Relaxed structures: YScGe2

Films of YScGe2 were cut with (010) or (110) faces. Each has the bulk's composition, and bare surfaces. Indices refer to the conventional cell of the ordered crystal (Pmc21). The in-plane lattice was held at the bulk's, and all atoms relaxed.

The (110) surface of YScGe2 (Pmc21), 9.4 Å film, relaxed in r2SCAN:
24
Lattice="7.753 0 0 0 6.81 0 0 0 21.6278" pbc="T T F"
Y 0.024 0.596 6.638
Sc 1.02 3.955 6.903
Ge 6.168 5.166 7.106
Ge 2.654 1.828 7.21
Ge 2.314 6.271 7.897
Ge 6.564 2.804 7.973
Y 3.926 3.983 8.731
Sc 4.896 0.57 8.771
Y 7.734 5.278 9.639
Sc 1.069 1.851 9.657
Ge 6.032 3.064 10.537
Ge 2.79 6.458 10.492
Ge 6.667 0.622 11.135
Ge 2.155 4.016 11.091
Y 3.857 1.803 11.988
Sc 4.945 5.23 11.97
Y 0.049 3.098 12.897
Sc 1.019 6.51 12.856
Ge 6.19 0.809 13.731
Ge 2.688 4.277 13.655
Ge 6.531 5.253 14.418
Ge 2.292 1.914 14.522
Sc 4.897 3.126 14.725
Y 3.9 6.484 14.99

The (110) surface of YScGe2 (Pmc21), 9.4 Å film, relaxed in PBEsol:
24
Lattice="7.6707 0 0 0 6.7472 0 0 0 21.6278" pbc="T T F"
Y 0.026 0.607 6.657
Sc 1.01 3.93 6.917
Ge 6.087 5.142 7.143
Ge 2.639 1.827 7.243
Ge 2.29 6.213 7.921
Ge 6.492 2.781 8.001
Sc 4.85 0.568 8.795
Y 3.881 3.952 8.759
Y 7.657 5.231 9.641
Sc 1.053 1.832 9.663
Ge 5.97 3.043 10.541
Ge 2.756 6.402 10.495
Ge 6.592 0.613 11.133
Ge 2.135 3.973 11.086
Y 3.822 1.784 11.986
Sc 4.888 5.183 11.965
Sc 1.015 6.447 12.833
Y 0.046 3.063 12.868
Ge 2.657 4.235 13.626
Ge 6.125 0.802 13.706
Ge 6.474 5.189 14.385
Ge 2.252 1.873 14.485
Sc 4.845 3.085 14.711
Y 3.862 6.409 14.971
